Computed properties of In4CdS3 (P2/c)

In4CdS3 was modelled from In4HgTe3 (P2/c) by replacing Te by S, then replacing Hg by Cd.

Structure relaxed by r2SCAN in the program VASP. Also run on that structure: the hybrid HSE06 (VASP). Relaxed separately: PBEsol (VASP) and the machine-learned potential PET-OMAD-S.

Computing times, on virtual CPUs of a shared Intel Xeon server
Method | k-points | One run
r2SCAN (VASP) | 5×4×5 | 4.6 min on 16 CPUs
PBEsol (VASP) | 5×4×5 | 3.3 min on 8 CPUs
MGGAC (VASP) | 5×4×5 | 2.6 min on 12 CPUs
HSE06 (VASP) | 6×4×6 | 2.6 h on 16 CPUs
PET-OMAD-S | n/a | under 1 s on 1 CPU
One run is the wall time to compute the 16-atom cell from scratch, at fixed geometry with those k-points, plus any analysis of its bands, orbitals and charges, which differs between methods. HSE06 (VASP) takes its exact exchange from every second k-point along each axis.

The formation energy's elemental references include the S8 molecule. HSE06 tends to make a metal's bands too wide and its moments too large, so a GGA is often nearer to measurement. The density of states is a broadened average over interpolated bands, and can be 20% or more from the value at the Fermi level itself.

Property | r2SCAN | HSE06 | PBEsol | PET-OMAD-S
Formation energy (eV/atom) | −0.401 | n/a | −0.313 | −0.324
Volume per atom (Å³) | 24.00 | n/a | 22.89 | 22.94
Bulk modulus (GPa) | n/a | n/a | n/a | 51
Density of states within 0.4 eV of E_F (states/eV per atom) | 0.26 | 0.22 | 0.31 | n/a

It has no band gap in r2SCAN, and the states at the Fermi level are mainly In s and S p. It has none in HSE06 either.

At 0 K, PET-OMAD-S finds no imaginary vibration in a supercell of 32 atoms.

The crystal is monoclinic, P2/c (No. 13), with a = 7.014 Å, b = 8.581 Å, c = 6.807 Å, β = 110.4°. Its sites are In 4g (0.257, 0.150, 0.983), 4g (0.245, 0.376, 0.493); S 2e (0, 0.620, 1/4), 2f (1/2, 0.391, 1/4), 2f (1/2, 0.161, 3/4); Cd 2e (0, 0.117, 1/4).